Monoclinic YSc5Ni2Zn4 from first principles

This crystal was built from Sc3NiZn2 (Cmmm) by replacing 16.7% of the Sc by Y in an ordered pattern.

The DFT code relaxed the cell in r2SCAN, with the DFT code's soft PAW datasets, plane waves to 500 eV, Gaussian smearing of 0.1 eV. A copy was also relaxed with the hybrid HSE06 and PBEsol.

Computing times, on virtual CPUs of a shared AMD EPYC server
Method | k-points | One run
r2SCAN | 6×6×5 | 1.9 min on 1 CPU
PBEsol | 6×6×5 | 72 s on 1 CPU
HSE06 | 6×6×5 | 2 min on 8 CPUs
One run is the wall time to compute the 12-atom cell from scratch, at fixed geometry with those k-points, plus any analysis of its bands, orbitals and charges, which differs between methods.

The properties listed below are for a state with no moment on Ni. HSE06 tends to make a metal's bands too wide and its moments too large, so a GGA is often nearer to measurement. The density of states is a broadened average over interpolated bands, and can be 20% or more from the value at the Fermi level itself. The k-mesh alone can make changes of about 3% in the density of states, so its trend here is hardly resolved.

The crystal is monoclinic (C2/m). Its primitive cell in POSCAR format:
YSc5Ni2Zn4
1.0
4.6887 -0.0025 3.2841
-4.6887 0.0025 3.2841
2.3482 -7.0375 0
Y Sc Ni Zn
1 5 2 4
Direct
0 0 0
0.5 0.5 0
0.1731 0.8269 0.3158
0.6702 0.3298 0.3085
0.3298 0.6702 0.6915
0.8269 0.1731 0.6842
0.5 0 0
0 0.5 0
0.3474 0.1684 0.643
0.8316 0.6526 0.643
0.6526 0.8316 0.357
0.1684 0.3474 0.357

At 0 K, PBEsol finds no imaginary vibration at the zone centre, though the machine-learned potential MACE-MPA-0 finds a vibration that is very soft or unstable. Its r2SCAN energy of mixing from Sc3NiZn2 and Y3NiZn2 in the Cmmm structure is +10 meV/atom.

Property | Method and value
Formation energy (eV/atom) | r2SCAN gives −0.415, HSE06 gives −0.408, PBEsol gives −0.399
Volume per atom (Å³) | r2SCAN gives 18.06, HSE06 gives 18.38, PBEsol gives 17.57
Bulk modulus (GPa) | r2SCAN gives 87, PBEsol gives 89
Density of states within 0.4 eV of E_F (states/eV per atom) | r2SCAN gives 0.65, HSE06 gives 0.52, PBEsol gives 0.73

It has no band gap in r2SCAN. It has none in HSE06 either.